Relaxed structures: Ti4NbCN4

One point defect at a time was put into Ti4NbCN4: Ti vacancy (next to 6 N); Ti vacancy (next to 3 C and 3 N). The perfect cell has 40 atoms. Its lattice was held, and the atoms relaxed.

A neutral Ti vacancy (next to 6 N) in Ti4NbCN4 (R-3m), 40-atom cell, relaxed in r2SCAN:
{"group": "R3m", "cell": {"a": 6.045, "c": 37.387}, "sites": [["C", "3a", 0, 0, 0.9995], ["C", "9b", 0.1677, 0.3355, 0.3332], ["N", "3a", 0, 0, 0.2016], ["N", "3a", 0, 0, 0.4007], ["N", "3a", 0, 0, 0.5998], ["N", "3a", 0, 0, 0.7956], ["N", "9b", 0.0081, 0.504, 0.7984], ["N", "9b", 0.0143, 0.5071, 0.2019], ["N", "9b", 0.1673, 0.3346, 0.7333], ["N", "9b", 0.1743, 0.3485, 0.9339], ["Nb", "3a", 0, 0, 0.4966], ["Nb", "9b", 0.025, 0.5125, 0.5017], ["Ti", "3a", 0, 0, 0.1004], ["Ti", "3a", 0, 0, 0.301], ["Ti", "3a", 0, 0, 0.6991], ["Ti", "9b", 0.001, 0.5005, 0.699], ["Ti", "9b", 0.001, 0.5005, 0.9014], ["Ti", "9b", 0.1667, 0.3334, 0.4326], ["Ti", "9b", 0.169, 0.338, 0.6327]]}

A neutral Ti vacancy (next to 6 N) in Ti4NbCN4 (R-3m), 40-atom cell, relaxed in PBEsol:
{"group": "R3m", "cell": {"a": 6.008, "c": 37.079}, "sites": [["C", "3a", 0, 0, 0.9995], ["C", "9b", 0.1677, 0.3353, 0.3332], ["N", "3a", 0, 0, 0.2016], ["N", "3a", 0, 0, 0.4006], ["N", "3a", 0, 0, 0.5999], ["N", "3a", 0, 0, 0.7965], ["N", "9b", 0.0069, 0.5035, 0.7983], ["N", "9b", 0.0106, 0.5053, 0.2018], ["N", "9b", 0.1671, 0.3343, 0.7333], ["N", "9b", 0.1733, 0.3466, 0.9338], ["Nb", "3a", 0, 0, 0.4973], ["Nb", "9b", 0.0181, 0.5091, 0.5015], ["Ti", "3a", 0, 0, 0.1], ["Ti", "3a", 0, 0, 0.3011], ["Ti", "3a", 0, 0, 0.6992], ["Ti", "9b", 0.0008, 0.5004, 0.6993], ["Ti", "9b", 0.0009, 0.5005, 0.9014], ["Ti", "9b", 0.1668, 0.3335, 0.4327], ["Ti", "9b", 0.1689, 0.3378, 0.6325]]}

A neutral Ti vacancy (next to 3 C and 3 N) in Ti4NbCN4 (R-3m), 40-atom cell, relaxed in r2SCAN:
{"group": "R3m", "cell": {"a": 6.045, "c": 37.387}, "sites": [["C", "3a", 0, 0, 0.4998], ["C", "9b", 0.1707, 0.3414, 0.8341], ["N", "3a", 0, 0, 0.1006], ["N", "3a", 0, 0, 0.2989], ["N", "3a", 0, 0, 0.7053], ["N", "3a", 0, 0, 0.8998], ["N", "9b", 0.0001, 0.5, 0.9004], ["N", "9b", 0.0017, 0.5009, 0.7019], ["N", "9b", 0.0142, 0.5071, 0.0978], ["N", "9b", 0.167, 0.334, 0.6296], ["Nb", "3a", 0, 0, 0.9993], ["Nb", "9b", 0.1772, 0.3544, 0.3333], ["Ti", "3a", 0, 0, 0.2001], ["Ti", "3a", 0, 0, 0.3996], ["Ti", "3a", 0, 0, 0.5988], ["Ti", "9b", 0.0021, 0.501, 0.5993], ["Ti", "9b", 0.0024, 0.5012, 0.8012], ["Ti", "9b", 0.0096, 0.5048, 0.4037], ["Ti", "9b", 0.1698, 0.3397, 0.531]]}

A neutral Ti vacancy (next to 3 C and 3 N) in Ti4NbCN4 (R-3m), 40-atom cell, relaxed in PBEsol:
{"group": "R3m", "cell": {"a": 6.008, "c": 37.079}, "sites": [["C", "3a", 0, 0, 0.4998], ["C", "9b", 0.1696, 0.3393, 0.8339], ["N", "3a", 0, 0, 0.1006], ["N", "3a", 0, 0, 0.2984], ["N", "3a", 0, 0, 0.704], ["N", "3a", 0, 0, 0.8998], ["N", "9b", 0.0031, 0.5016, 0.7022], ["N", "9b", 0.0123, 0.5061, 0.0982], ["N", "9b", 0.1667, 0.3333, 0.2336], ["N", "9b", 0.1669, 0.3337, 0.6301], ["Nb", "3a", 0, 0, 0.9995], ["Nb", "9b", 0.1721, 0.3442, 0.3332], ["Ti", "3a", 0, 0, 0.2], ["Ti", "3a", 0, 0, 0.3996], ["Ti", "3a", 0, 0, 0.599], ["Ti", "9b", 0.0011, 0.5006, 0.5993], ["Ti", "9b", 0.0019, 0.5009, 0.8009], ["Ti", "9b", 0.0092, 0.5046, 0.4034], ["Ti", "9b", 0.1694, 0.3387, 0.5314]]}
